Relaxed structures: Li2TaNbO6

In Li2TaNbO6, one Nb atom in 4 was replaced by Mo, Sn or W. All runs used one cell of 40 atoms, in which the atoms and the lattice relaxed.

Mo substituting for Nb in Li2TaNbO6 (R-3), 1 in 4, spin-polarized, relaxed in PBE (VASP):
{"group": "R-3", "cell": {"a": 10.406, "c": 13.848}, "sites": [["Li", "6c", 0, 0, 0.2796], ["Li", "18f", 0.0012, 0.5001, 0.7229], ["Mo", "3a", 0, 0, 0], ["Nb", "9e", 0, 0.5, 0], ["O", "18f", 0.0014, 0.3109, 0.7487], ["O", "18f", 0.003, 0.8112, 0.7472], ["O", "18f", 0.0208, 0.857, 0.4141], ["O", "18f", 0.0267, 0.1669, 0.9198], ["Ta", "3b", 0, 0, 0.5], ["Ta", "9d", 0, 0.5, 0.5]]}

Sn substituting for Nb in Li2TaNbO6 (R-3), 1 in 4, spin-polarized, relaxed in PBE (VASP):
{"group": "R-3", "cell": {"a": 10.435, "c": 13.937}, "sites": [["Li", "6c", 0, 0, 0.2193], ["Li", "18f", 0.0034, 0.5002, 0.2754], ["Nb", "9e", 0, 0.5, 0], ["O", "18f", 0.0005, 0.8102, 0.7488], ["O", "18f", 0.0059, 0.313, 0.7442], ["O", "18f", 0.0179, 0.1687, 0.9123], ["O", "18f", 0.0267, 0.8588, 0.4174], ["Sn", "3a", 0, 0, 0], ["Ta", "3b", 0, 0, 0.5], ["Ta", "9d", 0, 0.5, 0.5]]}

W substituting for Nb in Li2TaNbO6 (R-3), 1 in 4, spin-polarized, relaxed in PBE (VASP):
{"group": "R-3", "cell": {"a": 10.421, "c": 13.855}, "sites": [["Li", "6c", 0, 0, 0.2825], ["Li", "18f", 0.0022, 0.502, 0.275], ["Nb", "9e", 0, 0.5, 0], ["O", "18f", 0.0019, 0.3106, 0.749], ["O", "18f", 0.0035, 0.8106, 0.7473], ["O", "18f", 0.0217, 0.8579, 0.414], ["O", "18f", 0.0258, 0.1654, 0.9203], ["Ta", "3b", 0, 0, 0.5], ["Ta", "9d", 0, 0.5, 0.5], ["W", "3a", 0, 0, 0]]}
